Computed properties of Sn3GeS4 (Cm)

This crystal was built from Sn3GeO4 (Cm; itself made from SnO by substitution) by replacing O by S.

rev-vdW-DF2: plane-wave DFT (VASP), gave the structure
HSE06@PBE: hybrid DFT (GPAW), at the rev-vdW-DF2 geometry
r2SCAN: meta-GGA DFT (VASP), at the rev-vdW-DF2 geometry

Computing times, on virtual CPUs of a shared server
Method | k-points | One run
rev-vdW-DF2 (VASP) | 7×7×2 | not given
r2SCAN (VASP) | 7×7×2 | not given
HSE06@PBE (GPAW) | 4×4×1 | 97 s on 4 CPUs
One run is the wall time to compute the 8-atom cell from scratch, at fixed geometry with those k-points, plus any analysis of its bands, orbitals and charges, which differs between methods.

The cell's proportions changed by 26% as it relaxed. A machine-learned potential finds that this structure, once disturbed, distorts and gains at least 31 meV per atom. The HSE06@PBE k-mesh misses a band edge, which was reached by a step of 0.17 eV along the rev-vdW-DF2 bands. The formation energy's elemental references include the S8 molecule.

Method | Band gap (eV) | Formation energy (eV/atom) | Volume per atom (Å³) | Harmonic-mean electron mass (m_e)
rev-vdW-DF2 | 0.66 | −0.512 | 24.26 | 0.283
HSE06@PBE | 1.03 | n/a | n/a | n/a
r2SCAN | 0.79 | n/a | n/a | 0.268

In rev-vdW-DF2 the gap is indirect; the valence edge is mainly S p and Sn s; the conduction edge is mainly Sn p.

The polar vibrations of monochalcogenides of Ge, Sn or Pb are sensitive to the pseudopotential, the basis and, with a narrow gap or none, the k-mesh. Under one functional, two programs can differ on them by tens of cm⁻¹, and even on whether the cell is stable, so a difference between methods needn't come from the functional. At 0 K, local-orbital LDA in the program CP2K finds it unstable, with imaginary vibration at the zone centre (down to 51i cm⁻¹).

{"space_group": "Cm (No. 8)", "abc_angstrom": [5.815, 5.732, 11.646], "angles": [90, 90.07, 90], "sites": [["S", "2a", 0.6216, 0, 0.9879], ["S", "2a", 0.3782, 0, 0.4757], ["S", "2a", 0.1201, 0, 0.7871], ["S", "2a", 0.8571, 0, 0.2791], ["Ge", "2a", 0.4345, 0, 0.27], ["Sn", "2a", 0.0889, 0, 0.0151], ["Sn", "2a", 0.9145, 0, 0.5038], ["Sn", "2a", 0.585, 0, 0.7645]]}